Orthorhombic NbTiMo2Te8 from first principles

NbTiMo2Te8 was derived from WTiMo2Te8 (Pmm2; itself made from MoTe2 by substitution) by replacing W by Nb.

Structure relaxed by rVV10 in a DFT program. Also run on that structure: r2SCAN.

Computing times, on virtual CPUs of a shared Intel Xeon (Granite Rapids) server
Method | k-points | One run
rVV10 | 9×3×5 | 89 s on 6 CPUs
r2SCAN | 9×3×5 | 7 min on 1 CPU
One run is the wall time to compute the 12-atom cell from scratch, at fixed geometry with those k-points, plus any analysis of its bands, orbitals and charges, which differs between methods.

The density of states is a broadened average over interpolated bands, and can be 20% or more from the value at the Fermi level itself. The geometry comes from the rVV10 functional, which tends to make lattice constants too large, by up to about 3%.

The crystal is orthorhombic (Pmm2). Its primitive cell in fractional coordinates:
a, b, c = 3.669, 13.926, 6.399 Å; α, β, γ = 90°, 90°, 90°
Ti 0.5 0 0.1653
Mo 0 0 0.669
Mo 0 0.5 0.3463
Te 0 0.365 0.6648
Te 0.5 0.8706 0.8287
Te 0.5 0.1294 0.8287
Te 0 0.635 0.6648
Te 0.5 0.3725 0.1713
Te 0 0.8703 0.3329
Te 0 0.1297 0.3329
Te 0.5 0.6275 0.1713
Nb 0.5 0.5 0.8241

Property | Method and value
Formation energy (eV/atom) | rVV10 gives −0.290
Volume per atom (Å³) | rVV10 gives 27.25
Density of states within 0.4 eV of E_F (states/eV per atom) | rVV10 gives 0.66, r2SCAN gives 0.58

It has no band gap in rVV10, and the states at the Fermi level are mainly Mo d and Te p.